Relaxed structures: C7H5N3O6

In C7H5N3O6, every O atom was replaced by S or Se. Each began in the structure of C7H5N3O6, and the atoms and the lattice relaxed within its symmetry.

C7H5N3O6 (P-1), relaxed in HSE06+D3 (VASP):
{"group": "P-1", "cell": {"a": 7.711, "b": 8.281, "c": 8.647, "alpha": 84.69, "beta": 63.59, "gamma": 63.65}, "sites": [["C", "2i", 0.1437, 0.786, 0.5711], ["C", "2i", 0.2428, 0.77, 0.3918], ["C", "2i", 0.2566, 0.7768, 0.6618], ["C", "2i", 0.4322, 0.2729, 0.6078], ["C", "2i", 0.4464, 0.2664, 0.8964], ["C", "2i", 0.4572, 0.7409, 0.2967], ["C", "2i", 0.4701, 0.7481, 0.5725], ["H", "2i", 0.0212, 0.1959, 0.3567], ["H", "2i", 0.1529, 0.7788, 0.3219], ["H", "2i", 0.3192, 0.2233, 0.949], ["H", "2i", 0.3758, 0.4046, 0.958], ["H", "2i", 0.426, 0.821, 0.0679], ["N", "2i", 0.1487, 0.7914, 0.8505], ["N", "2i", 0.2062, 0.3047, 0.7006], ["N", "2i", 0.4051, 0.2549, 0.3381], ["O", "2i", 0.049, 0.1258, 0.0771], ["O", "2i", 0.0804, 0.4372, 0.8106], ["O", "2i", 0.1609, 0.1964, 0.66], ["O", "2i", 0.2497, 0.3987, 0.3554], ["O", "2i", 0.2627, 0.719, 0.9238], ["O", "2i", 0.4623, 0.1122, 0.2588]]}

C7H5N3O6 (P-1), relaxed in LDA (CP2K):
{"group": "P-1", "cell": {"a": 7.542, "b": 7.89, "c": 8.362, "alpha": 74.12, "beta": 64.2, "gamma": 62.7}, "sites": [["C", "2i", 0.0352, 0.276, 0.3935], ["C", "2i", 0.0487, 0.7468, 0.4219], ["C", "2i", 0.0775, 0.2233, 0.672], ["C", "2i", 0.2453, 0.2625, 0.2978], ["C", "2i", 0.2845, 0.2142, 0.5817], ["C", "2i", 0.3428, 0.2706, 0.1015], ["C", "2i", 0.3662, 0.2324, 0.3978], ["H", "2i", 0.2744, 0.2177, 0.0431], ["H", "2i", 0.3173, 0.4197, 0.0422], ["H", "2i", 0.3785, 0.1949, 0.6595], ["H", "2i", 0.4695, 0.776, 0.6728], ["H", "2i", 0.4834, 0.8131, 0.9396], ["N", "2i", 0.0056, 0.7941, 0.1363], ["N", "2i", 0.0975, 0.6954, 0.7026], ["N", "2i", 0.2637, 0.7459, 0.3338], ["O", "2i", 0.1075, 0.5645, 0.8218], ["O", "2i", 0.1241, 0.1198, 0.9393], ["O", "2i", 0.188, 0.8061, 0.6578], ["O", "2i", 0.2013, 0.721, 0.0608], ["O", "2i", 0.2791, 0.8971, 0.2552], ["O", "2i", 0.4115, 0.5962, 0.3513]]}

C7H5N3S6 (P-1), unstable to distortion according to a learned potential, relaxed in rVV10 (our DFT code):
{"group": "P-1", "cell": {"a": 8.607, "b": 9.057, "c": 9.231, "alpha": 89.19, "beta": 65.77, "gamma": 63.08}, "sites": [["C", "2i", 0.1945, 0.7021, 0.5816], ["C", "2i", 0.2632, 0.7388, 0.6852], ["C", "2i", 0.2711, 0.7208, 0.4178], ["C", "2i", 0.4109, 0.7839, 0.6187], ["C", "2i", 0.4123, 0.7723, 0.3546], ["C", "2i", 0.4803, 0.8079, 0.1868], ["C", "2i", 0.4828, 0.8003, 0.4584], ["H", "2i", 0.3565, 0.8884, 0.1622], ["H", "2i", 0.4048, 0.1619, 0.5888], ["H", "2i", 0.4257, 0.3096, 0.907], ["H", "2i", 0.4354, 0.1267, 0.826], ["H", "2i", 0.4675, 0.8065, 0.6969], ["N", "2i", 0.0435, 0.657, 0.6364], ["N", "2i", 0.1814, 0.7065, 0.3186], ["N", "2i", 0.1896, 0.7393, 0.8562], ["S", "2i", 0.048, 0.1443, 0.6255], ["S", "2i", 0.0547, 0.6384, 0.942], ["S", "2i", 0.1043, 0.4593, 0.5495], ["S", "2i", 0.1323, 0.2553, 0.1647], ["S", "2i", 0.146, 0.902, 0.9854], ["S", "2i", 0.3116, 0.5492, 0.1551]]}

C7H5N3S6 (P-1), unstable to distortion according to a learned potential, relaxed in r2SCAN+D3(BJ) (our DFT code):
{"group": "P-1", "cell": {"a": 8.704, "b": 9.058, "c": 9.23, "alpha": 89.62, "beta": 65.83, "gamma": 62.12}, "sites": [["C", "2i", 0.1885, 0.6998, 0.5828], ["C", "2i", 0.2558, 0.7354, 0.6864], ["C", "2i", 0.2664, 0.7155, 0.4198], ["C", "2i", 0.404, 0.7751, 0.6203], ["C", "2i", 0.408, 0.7622, 0.3569], ["C", "2i", 0.4776, 0.7882, 0.4605], ["C", "2i", 0.4782, 0.7941, 0.1895], ["H", "2i", 0.3583, 0.8646, 0.1592], ["H", "2i", 0.4102, 0.1773, 0.5862], ["H", "2i", 0.4153, 0.3262, 0.9026], ["H", "2i", 0.4509, 0.1317, 0.8186], ["H", "2i", 0.4595, 0.7965, 0.6987], ["N", "2i", 0.0391, 0.6572, 0.6364], ["N", "2i", 0.1784, 0.703, 0.3205], ["N", "2i", 0.1803, 0.739, 0.857], ["S", "2i", 0.0457, 0.6434, 0.9394], ["S", "2i", 0.0487, 0.1453, 0.6224], ["S", "2i", 0.1006, 0.4599, 0.5498], ["S", "2i", 0.1357, 0.2509, 0.166], ["S", "2i", 0.141, 0.8987, 0.9856], ["S", "2i", 0.31, 0.5455, 0.1569]]}

C7H5N3S6 (P-1), unstable to distortion according to a learned potential, relaxed in LDA (CP2K):
{"group": "P-1", "cell": {"a": 8.643, "b": 8.662, "c": 8.953, "alpha": 69.87, "beta": 65.25, "gamma": 60.58}, "sites": [["C", "2i", 0.0131, 0.7297, 0.3104], ["C", "2i", 0.0183, 0.7114, 0.5849], ["C", "2i", 0.115, 0.692, 0.4163], ["C", "2i", 0.1731, 0.2372, 0.349], ["C", "2i", 0.1778, 0.2274, 0.62], ["C", "2i", 0.2682, 0.2108, 0.4547], ["C", "2i", 0.2774, 0.2015, 0.1762], ["H", "2i", 0.2308, 0.1239, 0.1426], ["H", "2i", 0.2538, 0.2066, 0.7014], ["H", "2i", 0.2604, 0.3275, 0.0842], ["H", "2i", 0.419, 0.1718, 0.4045], ["H", "2i", 0.4273, 0.1247, 0.1619], ["N", "2i", 0.0886, 0.7345, 0.1361], ["N", "2i", 0.1181, 0.7005, 0.6838], ["N", "2i", 0.3083, 0.6458, 0.3587], ["S", "2i", 0.0353, 0.1072, 0.9906], ["S", "2i", 0.1413, 0.5434, 0.8533], ["S", "2i", 0.1934, 0.8595, 0.6286], ["S", "2i", 0.3241, 0.6363, 0.0388], ["S", "2i", 0.3939, 0.7435, 0.1609], ["S", "2i", 0.448, 0.4475, 0.4489]]}
